Relaxed structures: KPdH

Films of KPdH with (100) faces were cut to different thicknesses. Each has the bulk's composition, and bare surfaces. Indices refer to the conventional cell of the ordered crystal (Cmcm). The in-plane lattice was held at the bulk's, and all atoms relaxed.

KPdH (Cmcm), relaxed in PBEsol:
{"group": "Cmcm", "cell": {"a": 5.448, "b": 8.82, "c": 5.403}, "sites": [["H", "4c", 0, 0.1217, 0.25], ["K", "4c", 0, 0.3301, 0.75], ["Pd", "4a", 0, 0, 0]]}

The (100) surface of KPdH (Cmcm), 5.4 Å film, relaxed in HSE06:
12
Lattice="5.5966 0 0 0 9.0251 0 0 0 15.7243" pbc="T T F"
K 4.197 1.811 6.469
K 1.399 7.214 6.469
H 1.399 3.506 6.741
H 4.197 5.519 6.741
Pd 0 4.513 6.823
Pd 2.798 4.513 6.823
Pd 0 0 8.901
Pd 2.798 0 8.901
H 4.197 1.007 8.983
H 1.399 8.018 8.983
K 1.399 2.701 9.255
K 4.197 6.324 9.255

The (100) surface of KPdH (Cmcm), 5.4 Å film, relaxed in PBEsol:
12
Lattice="5.4031 0 0 0 8.8201 0 0 0 15.7243" pbc="T T F"
K 4.052 1.745 6.438
K 1.351 7.075 6.438
H 1.351 3.342 6.732
H 4.052 5.478 6.732
Pd 0 4.41 6.858
Pd 2.702 4.41 6.858
Pd 0 0 8.867
Pd 2.702 0 8.867
H 4.052 1.068 8.992
H 1.351 7.752 8.992
K 1.351 2.665 9.286
K 4.052 6.155 9.286

The (100) surface of KPdH (Cmcm), 5.4 Å film, relaxed in r2SCAN:
12
Lattice="5.4613 0 0 0 8.8758 0 0 0 15.7243" pbc="T T F"
K 4.096 1.756 6.437
K 1.365 7.12 6.437
H 1.365 3.375 6.726
H 4.096 5.5 6.726
Pd 0 4.438 6.831
Pd 2.731 4.438 6.831
Pd 0 0 8.893
Pd 2.731 0 8.893
H 4.096 1.062 8.998
H 1.365 7.813 8.998
K 1.365 2.682 9.287
K 4.096 6.193 9.287

The (100) surface of KPdH (Cmcm), 8.2 Å film, relaxed in HSE06:
18
Lattice="5.5966 0 0 0 9.0251 0 0 0 18.4485" pbc="T T F"
H 1.399 3.49 6.498
Pd 0 4.513 6.523
Pd 2.798 4.513 6.523
H 4.197 5.536 6.498
K 4.197 1.816 6.628
K 1.399 7.209 6.628
Pd 0 0 9.224
Pd 2.798 0 9.224
H 4.197 1 9.224
K 1.399 3.068 9.224
K 4.197 5.957 9.224
H 1.399 8.025 9.224
K 4.197 1.816 11.821
K 1.399 7.209 11.821
Pd 0 4.513 11.926
Pd 2.798 4.513 11.926
H 1.399 3.49 11.951
H 4.197 5.536 11.951

The (100) surface of KPdH (Cmcm), 8.2 Å film, relaxed in PBEsol:
18
Lattice="5.4031 0 0 0 8.8201 0 0 0 18.4485" pbc="T T F"
H 1.351 3.326 6.482
Pd 0 4.41 6.538
Pd 2.702 4.41 6.538
H 4.052 5.494 6.482
K 4.052 1.736 6.618
K 1.351 7.084 6.618
Pd 0 0 9.224
Pd 2.702 0 9.224
H 4.052 1.067 9.224
K 1.351 3.003 9.224
K 4.052 5.817 9.224
H 1.351 7.753 9.224
K 4.052 1.736 11.831
K 1.351 7.084 11.831
Pd 0 4.41 11.91
Pd 2.702 4.41 11.91
H 1.351 3.326 11.967
H 4.052 5.494 11.967

The (100) surface of KPdH (Cmcm), 8.2 Å film, relaxed in r2SCAN:
18
Lattice="5.4613 0 0 0 8.8758 0 0 0 18.4485" pbc="T T F"
H 1.365 3.358 6.483
Pd 0 4.438 6.527
Pd 2.731 4.438 6.527
H 4.096 5.518 6.483
K 4.096 1.748 6.601
K 1.365 7.128 6.601
Pd 0 0 9.224
Pd 2.731 0 9.224
H 4.096 1.058 9.224
K 1.365 3.013 9.224
K 4.096 5.863 9.224
H 1.365 7.818 9.224
K 4.096 1.748 11.848
K 1.365 7.128 11.848
Pd 0 4.438 11.922
Pd 2.731 4.438 11.922
H 1.365 3.358 11.966
H 4.096 5.518 11.966

The (100) surface of KPdH (Cmcm), 10.9 Å film, relaxed in HSE06:
24
Lattice="5.5966 0 0 0 9.0251 0 0 0 21.1728" pbc="T T F"
K 4.197 1.818 6.563
H 1.399 3.492 6.596
Pd 0 4.513 6.631
Pd 2.798 4.513 6.631
H 4.197 5.533 6.596
K 1.399 7.207 6.563
Pd 0 0 9.088
Pd 2.798 0 9.088
H 4.197 1.003 9.118
H 1.399 8.022 9.118
K 1.399 2.998 9.288
K 4.197 6.027 9.288
K 4.197 1.514 11.885
K 1.399 7.511 11.885
H 1.399 3.51 12.054
Pd 0 4.513 12.085
Pd 2.798 4.513 12.085
H 4.197 5.515 12.054
Pd 0 0 14.542
Pd 2.798 0 14.542
H 4.197 1.02 14.576
K 1.399 2.694 14.61
K 4.197 6.331 14.61
H 1.399 8.005 14.576

The (100) surface of KPdH (Cmcm), 10.9 Å film, relaxed in PBEsol:
24
Lattice="5.4031 0 0 0 8.8201 0 0 0 21.1728" pbc="T T F"
K 4.052 1.74 6.553
H 1.351 3.329 6.584
H 4.052 5.491 6.584
K 1.351 7.08 6.553
Pd 0 4.41 6.653
Pd 2.702 4.41 6.653
Pd 0 0 9.085
Pd 2.702 0 9.085
H 4.052 1.068 9.13
H 1.351 7.752 9.13
K 1.351 2.943 9.299
K 4.052 5.877 9.299
K 4.052 1.467 11.874
K 1.351 7.353 11.874
H 1.351 3.342 12.043
H 4.052 5.478 12.043
Pd 0 4.41 12.088
Pd 2.702 4.41 12.088
Pd 0 0 14.52
Pd 2.702 0 14.52
H 4.052 1.081 14.588
K 1.351 2.67 14.62
K 4.052 6.15 14.62
H 1.351 7.739 14.588

The (100) surface of KPdH (Cmcm), 10.9 Å film, relaxed in r2SCAN:
24
Lattice="5.4613 0 0 0 8.8758 0 0 0 21.1728" pbc="T T F"
K 4.096 1.752 6.536
K 1.365 7.124 6.536
H 1.365 3.362 6.579
Pd 0 4.438 6.635
Pd 2.731 4.438 6.635
H 4.096 5.514 6.579
Pd 0 0 9.089
Pd 2.731 0 9.089
H 4.096 1.06 9.126
H 1.365 7.816 9.126
K 1.365 2.955 9.295
K 4.096 5.921 9.295
K 4.096 1.483 11.878
K 1.365 7.392 11.878
H 1.365 3.378 12.046
H 4.096 5.497 12.046
Pd 0 4.438 12.084
Pd 2.731 4.438 12.084
Pd 0 0 14.538
Pd 2.731 0 14.538
H 4.096 1.076 14.593
K 1.365 2.686 14.637
K 4.096 6.19 14.637
H 1.365 7.8 14.593

The (100) surface of KPdH (Cmcm), 13.6 Å film, relaxed in HSE06:
30
Lattice="5.5966 0 0 0 9.0251 0 0 0 23.8971" pbc="T T F"
H 1.399 3.49 6.528
H 4.197 5.535 6.528
K 4.197 1.812 6.598
Pd 0 4.513 6.558
Pd 2.798 4.513 6.558
K 1.399 7.213 6.598
Pd 0 0 9.158
Pd 2.798 0 9.158
H 4.197 1.004 9.186
K 1.399 3.006 9.227
K 4.197 6.019 9.227
H 1.399 8.021 9.186
K 4.197 1.562 11.949
H 1.399 3.503 11.949
Pd 0 4.513 11.949
Pd 2.798 4.513 11.949
H 4.197 5.522 11.949
K 1.399 7.463 11.949
Pd 0 0 14.739
Pd 2.798 0 14.739
H 4.197 1.004 14.711
K 1.399 3.006 14.67
K 4.197 6.019 14.67
H 1.399 8.021 14.711
K 4.197 1.812 17.299
Pd 0 4.513 17.339
Pd 2.798 4.513 17.339
K 1.399 7.213 17.299
H 1.399 3.49 17.369
H 4.197 5.535 17.369

The (100) surface of KPdH (Cmcm), 13.6 Å film, relaxed in PBEsol:
30
Lattice="5.4031 0 0 0 8.8201 0 0 0 23.8971" pbc="T T F"
H 1.351 3.327 6.52
H 4.052 5.493 6.52
K 4.052 1.733 6.592
Pd 0 4.41 6.582
Pd 2.702 4.41 6.582
K 1.351 7.087 6.592
Pd 0 0 9.163
Pd 2.702 0 9.163
H 4.052 1.069 9.199
K 1.351 2.95 9.237
K 4.052 5.87 9.237
H 1.351 7.751 9.199
K 4.052 1.506 11.949
H 1.351 3.337 11.949
Pd 0 4.41 11.949
Pd 2.702 4.41 11.949
H 4.052 5.483 11.949
K 1.351 7.315 11.949
Pd 0 0 14.734
Pd 2.702 0 14.734
H 4.052 1.069 14.698
K 1.351 2.95 14.66
K 4.052 5.87 14.66
H 1.351 7.751 14.698
K 4.052 1.733 17.305
Pd 0 4.41 17.315
Pd 2.702 4.41 17.315
K 1.351 7.087 17.305
H 1.351 3.327 17.377
H 4.052 5.493 17.377

The (100) surface of KPdH (Cmcm), 13.6 Å film, relaxed in r2SCAN:
30
Lattice="5.4613 0 0 0 8.8758 0 0 0 23.8971" pbc="T T F"
H 1.365 3.36 6.51
H 4.096 5.516 6.51
K 4.096 1.745 6.57
Pd 0 4.438 6.562
Pd 2.731 4.438 6.562
K 1.365 7.13 6.57
Pd 0 0 9.159
Pd 2.731 0 9.159
H 4.096 1.06 9.189
K 1.365 2.962 9.23
K 4.096 5.914 9.23
H 1.365 7.815 9.189
K 4.096 1.52 11.949
H 1.365 3.373 11.949
Pd 0 4.438 11.949
Pd 2.731 4.438 11.949
H 4.096 5.503 11.949
K 1.365 7.356 11.949
Pd 0 0 14.738
Pd 2.731 0 14.738
H 4.096 1.06 14.708
K 1.365 2.962 14.667
K 4.096 5.914 14.667
H 1.365 7.815 14.708
K 4.096 1.745 17.327
Pd 0 4.438 17.335
Pd 2.731 4.438 17.335
K 1.365 7.13 17.327
H 1.365 3.36 17.387
H 4.096 5.516 17.387
